Relaxed structures: CdMgZnSSe2

A uniaxial stress strained CdMgZnSSe2 along [010]. Positive strain is tensile. Indices refer to the conventional cell of the ordered crystal (Cc). The atoms and the rest of the lattice relaxed, so that the only stress is the imposed one.

CdMgZnSSe2 (Cc), relaxed in r2SCAN:
{"group": "Cc", "cell": {"a": 7.14, "b": 12.327, "c": 7.129, "beta": 109.33}, "sites": [["Cd", "4a", 0.2436, 0.2529, 0.5061], ["Mg", "4a", 0.2539, 0.0891, 0.9977], ["S", "4a", 0.365, 0.2567, 0.8856], ["Se", "4a", 0.3726, 0.4251, 0.3626], ["Se", "4a", 0.3877, 0.0809, 0.3775], ["Zn", "4a", 0.2521, 0.4145, 0.9956]]}

CdMgZnSSe2 (Cc), -1.5% uniaxial strain along [010], relaxed in r2SCAN:
{"group": "Cc", "cell": {"a": 7.188, "b": 12.142, "c": 7.176, "beta": 109.88}, "sites": [["Cd", "4a", 0.2428, 0.2527, 0.5069], ["Mg", "4a", 0.253, 0.0889, 0.9987], ["S", "4a", 0.3657, 0.2565, 0.8848], ["Se", "4a", 0.373, 0.4249, 0.3617], ["Se", "4a", 0.3887, 0.0807, 0.3769], ["Zn", "4a", 0.2518, 0.4146, 0.9959]]}

CdMgZnSSe2 (Cc), -1.5% uniaxial strain along [010], relaxed in PBEsol:
{"group": "Cc", "cell": {"a": 7.143, "b": 12.092, "c": 7.126, "beta": 109.7}, "sites": [["Cd", "4a", 0.2426, 0.2526, 0.507], ["Mg", "4a", 0.2527, 0.0897, 0.9986], ["S", "4a", 0.3671, 0.2575, 0.8837], ["Se", "4a", 0.3714, 0.4246, 0.3614], ["Se", "4a", 0.3893, 0.0814, 0.3784], ["Zn", "4a", 0.2519, 0.4145, 0.996]]}

CdMgZnSSe2 (Cc), -0.75% uniaxial strain along [010], relaxed in r2SCAN:
{"group": "Cc", "cell": {"a": 7.164, "b": 12.235, "c": 7.153, "beta": 109.61}, "sites": [["Cd", "4a", 0.2432, 0.2528, 0.5065], ["Mg", "4a", 0.2535, 0.089, 0.9982], ["S", "4a", 0.3654, 0.2566, 0.8852], ["Se", "4a", 0.3728, 0.425, 0.3622], ["Se", "4a", 0.3882, 0.0808, 0.3772], ["Zn", "4a", 0.2519, 0.4145, 0.9958]]}

CdMgZnSSe2 (Cc), -0.75% uniaxial strain along [010], relaxed in PBEsol:
{"group": "Cc", "cell": {"a": 7.118, "b": 12.184, "c": 7.103, "beta": 109.43}, "sites": [["Cd", "4a", 0.243, 0.2528, 0.5066], ["Mg", "4a", 0.2533, 0.0898, 0.998], ["S", "4a", 0.3667, 0.2577, 0.884], ["Se", "4a", 0.3712, 0.4247, 0.3619], ["Se", "4a", 0.3888, 0.0815, 0.3787], ["Zn", "4a", 0.2521, 0.4145, 0.9958]]}

CdMgZnSSe2 (Cc), +0.75% uniaxial strain along [010], relaxed in r2SCAN:
{"group": "Cc", "cell": {"a": 7.116, "b": 12.42, "c": 7.104, "beta": 109.03}, "sites": [["Cd", "4a", 0.256, 0.253, 0.4944], ["Mg", "4a", 0.2456, 0.0892, 0.0028], ["S", "4a", 0.1354, 0.2568, 0.1141], ["Se", "4a", 0.1128, 0.081, 0.6222], ["Se", "4a", 0.1276, 0.4252, 0.637], ["Zn", "4a", 0.2477, 0.4144, 0.0046]]}

CdMgZnSSe2 (Cc), +0.75% uniaxial strain along [010], relaxed in PBEsol:
{"group": "Cc", "cell": {"a": 7.069, "b": 12.368, "c": 7.054, "beta": 108.86}, "sites": [["Cd", "4a", 0.2562, 0.2531, 0.4943], ["Mg", "4a", 0.2456, 0.09, 0.0031], ["S", "4a", 0.1341, 0.2579, 0.1152], ["Se", "4a", 0.1123, 0.0818, 0.6207], ["Se", "4a", 0.1292, 0.4249, 0.6373], ["Zn", "4a", 0.2476, 0.4144, 0.0045]]}

CdMgZnSSe2 (Cc), +1.5% uniaxial strain along [010], relaxed in r2SCAN:
{"group": "Cc", "cell": {"a": 7.091, "b": 12.512, "c": 7.079, "beta": 108.73}, "sites": [["Cd", "4a", 0.2555, 0.2531, 0.4948], ["Mg", "4a", 0.2451, 0.0893, 0.0033], ["S", "4a", 0.1357, 0.2569, 0.1137], ["Se", "4a", 0.1133, 0.0811, 0.6219], ["Se", "4a", 0.1279, 0.4252, 0.6366], ["Zn", "4a", 0.2475, 0.4143, 0.0047]]}

CdMgZnSSe2 (Cc), +1.5% uniaxial strain along [010], relaxed in PBEsol:
{"group": "Cc", "cell": {"a": 7.044, "b": 12.46, "c": 7.029, "beta": 108.56}, "sites": [["Cd", "4a", 0.2557, 0.2533, 0.4947], ["Mg", "4a", 0.2451, 0.0901, 0.0036], ["S", "4a", 0.1345, 0.258, 0.1148], ["Se", "4a", 0.1129, 0.0819, 0.6204], ["Se", "4a", 0.1294, 0.425, 0.6368], ["Zn", "4a", 0.2474, 0.4143, 0.0047]]}

CdMgZnSSe2 (Cc), +1.5% uniaxial strain along [010], other dimensions held, relaxed in r2SCAN:
{"group": "Cc", "cell": {"a": 7.14, "b": 12.512, "c": 7.129, "beta": 109.32}, "sites": [["Cd", "4a", 0.2555, 0.253, 0.4948], ["Mg", "4a", 0.2451, 0.0893, 0.0033], ["S", "4a", 0.1356, 0.2569, 0.1138], ["Se", "4a", 0.1132, 0.0811, 0.622], ["Se", "4a", 0.128, 0.4252, 0.6365], ["Zn", "4a", 0.2475, 0.4143, 0.0047]]}

CdMgZnSSe2 (Cc), +1.5% uniaxial strain along [010], other dimensions held, relaxed in PBEsol:
{"group": "Cc", "cell": {"a": 7.094, "b": 12.46, "c": 7.078, "beta": 109.15}, "sites": [["Cd", "4a", 0.2557, 0.2532, 0.4947], ["Mg", "4a", 0.2451, 0.0901, 0.0037], ["S", "4a", 0.1343, 0.2581, 0.1149], ["Se", "4a", 0.1127, 0.082, 0.6205], ["Se", "4a", 0.1297, 0.4249, 0.6367], ["Zn", "4a", 0.2475, 0.4143, 0.0047]]}
